Crystal record: PtFe6Ge2O9 (I-42m)

The starting structure is that of In6PtGe2O9 (Fm-3m), with In replaced by Fe.

VASP relaxed the atoms and the lattice in PBE+U, with PBE PAW potentials (O, Fe_pv, Ge_d, Pt), a 520 eV cutoff, Gaussian smearing of 0.05 eV, U = 5.3 eV on Fe d and 4×4×4 k-points along the computed cell's own vectors. r2SCAN was run once at that geometry, with no U, from the same starting spins. The spins are collinear and spin–orbit coupling is left out, so no moment has an orbital part. An atom's moment is the part within a sphere round it, so the atoms' moments needn't add up to the cell's. In a test, such moments on V to Ni lay typically 0.2 to 0.4 μB from measured ordered moments. In a test, a search of spin orders like the one below ended with antiparallel spins for three in four known antiferromagnets, and with parallel ones for seven in eight ferromagnets.

Computing times, on virtual CPUs of a shared Intel Xeon server
Method | k-points | Work | Runs | Total CPU time
PBE+U (VASP) | 4×4×4 | 1 cell of 18 atoms, relaxed | 12 | 5.1 h
r2SCAN (VASP) | 4×4×4 | 1 cell of 18 atoms, fixed geometry | 1 | 64 min
A total includes any relaxation, mostly from another method's geometry, and further runs for band edges, spin states, other properties or references, whose cells and meshes can differ.

The relaxed crystal lies within 0.1 Å of the higher symmetry Fm-3m. In a test of crystals so near a higher symmetry, about one in twenty had stopped over 1 meV per atom short of its minimum. The PBE+U formation energy is against the pure elements, each relaxed by the same method but with no U on Fe. It includes the fitted corrections of Wang et al. (2021) that the Materials Project uses: −0.687 eV for each O and −2.256 eV for each Fe. In a test on known compounds, such values lay typically 0.05 eV per atom from measured enthalpies, and over 0.18 in one case of ten. It doesn't show whether the crystal is stable against other compounds.

Property | Method and value
Net spin moment of the 18-atom cell | PBE+U gives 0.00 μB, r2SCAN gives 0.00 μB
Formation energy | PBE+U gives −1.356 eV/atom
Volume | PBE+U gives 13.85 Å³ per atom

In PBE+U the state given has antiparallel spins that cancel, and a gap at the computed k-points. Its spins started with sizes of 5 μB on Fe. The crystal was first relaxed from a start with parallel spins, and two other patterns of signs were then tried at that geometry. The lower lay 211 meV per atom of Fe below the first state, so it was relaxed in its turn and is the one given. The first had parallel spins, with a net moment of 24.12 μB for this cell. An order that wasn't tried may lie lower. The relaxation kept the symmetry of the atoms and their starting spins. Any distortions of under 0.02 Å were then averaged out. The crystal started in the space group Fm-3m and ended in I-42m. That change may belong to this one state at 0 K, and need not be seen in a sample.

The crystal is tetragonal (I-42m). Its 18-atom cell in POSCAR format:
PtFe6Ge2O9
1.0
0 4.9787 5.0275
4.9787 0 5.0275
4.9787 4.9787 0
O Fe Ge Pt
9 6 2 1
Direct
0.5 0.5 0.5
0.6458 0.0563 0.6474
0.3526 0.3494 0.3542
0.9437 0.3542 0.3526
0.3494 0.3526 0.9437
0.3542 0.9437 0.3494
0.6474 0.6506 0.0563
0.6506 0.6474 0.6458
0.0563 0.6458 0.6506
0.2883 0.2883 0.7117
0.7109 0.2864 0.7136
0.2864 0.7109 0.2891
0.7117 0.7117 0.2883
0.2891 0.7136 0.7109
0.7136 0.2891 0.2864
0.25 0.25 0.25
0.75 0.75 0.75
0 0 0

Spin moments in μB, in the same order of atoms:
PBE+U: 0.00 0.02 0.02 −0.02 0.02 −0.02 −0.02 −0.02 0.02 3.71 3.74 3.74 −3.71 −3.74 −3.74 0.00 0.00 0.00
r2SCAN: 0.00 0.04 0.04 −0.04 0.04 −0.04 −0.04 −0.04 0.04 3.67 3.74 3.74 −3.67 −3.74 −3.74 0.00 0.00 0.00